Crystal record: Ti10CrSb5 (I422)

The starting structure is Materials Project mp-1217253.

Method
VASP relaxed the atoms and the lattice in PBE, with PBE PAW potentials (Ti_pv, Cr_pv, Sb), a 520 eV cutoff, Gaussian smearing of 0.1 eV and 6×6×6 k-points along the computed cell's own vectors. The spins are collinear and spin–orbit coupling is left out, so no moment has an orbital part. An atom's moment is the part within a sphere round it, so the atoms' moments needn't add up to the cell's.

Computing times, on virtual CPUs of a shared server
Method | k-points | Work | Runs | Total CPU time
PBE (VASP) | 6×6×6 | 1 cell of 16 atoms, relaxed | 3 | 1.8 h
A total includes any relaxation, mostly from another method's geometry, and further runs for band edges, spin states, other properties or references, whose cells and meshes can differ.

The PBE formation energy is against the pure elements, each relaxed by the same method, and has no fitted corrections. In a test on known compounds, such values lay typically 0.05 eV per atom from measured enthalpies, and over 0.18 in one case of ten. It doesn't show whether the crystal is stable against other compounds.

Structure
The crystal is tetragonal, I422 (No. 97), with a = 10.511 Å, c = 5.266 Å. These and the sites are of the conventional cell, and the computed one has 16 atoms.

Element | Site | Position | Spin moment in PBE (μB)
Ti | 4c | 0, 1/2, 0 | 0.00
Ti | 16k | 0.0748, 0.2156, 0.2657 | 0.00
Cr | 2b | 0, 0, 1/2 | 0.00
Sb | 8j | 0.3366, 0.1634, 1/4 | 0.00
Sb | 2a | 0, 0, 0 | 0.00

Results
Net spin moment of the 16-atom cell: PBE gives 0.00 μB
Formation energy: PBE gives −0.437 eV/atom
Volume: PBE gives 18.18 Å³ per atom

In PBE the state given has no atom with a moment of 0.1 μB or more, and no gap or one of under 0.1 eV. Its spins started with sizes of 3 μB on Cr. The crystal was relaxed from a start with parallel spins. No antiparallel start was tried, and one might keep its moments. The relaxation kept the symmetry of the atoms and their starting spins. Any distortions of under 0.02 Å were then averaged out.